Relaxed structures: BiScO3

The crystal structure of BiScO3 was changed from R3c to P4mm, R-3m or R3m. The composition was held, and the atoms and the lattice relaxed within each structure's symmetry.

BiScO3 (P4mm), unstable to distortion according to a learned potential, relaxed in PBE (VASP):
{"group": "P4mm", "cell": {"a": 3.849, "c": 5.045}, "sites": [["Bi", "1b", 0.5, 0.5, 0.0589], ["O", "1a", 0, 0, 0.8621], ["O", "2c", 0, 0.5, 0.3213], ["Sc", "1a", 0, 0, 0.4783]]}

BiScO3 (Pm-3m), unstable to distortion according to a learned potential, relaxed in PBE (VASP):
{"group": "Pm-3m", "cell": {"a": 4.076}, "sites": [["Bi", "1a", 0, 0, 0], ["O", "3c", 0, 0.5, 0.5], ["Sc", "1b", 0.5, 0.5, 0.5]]}
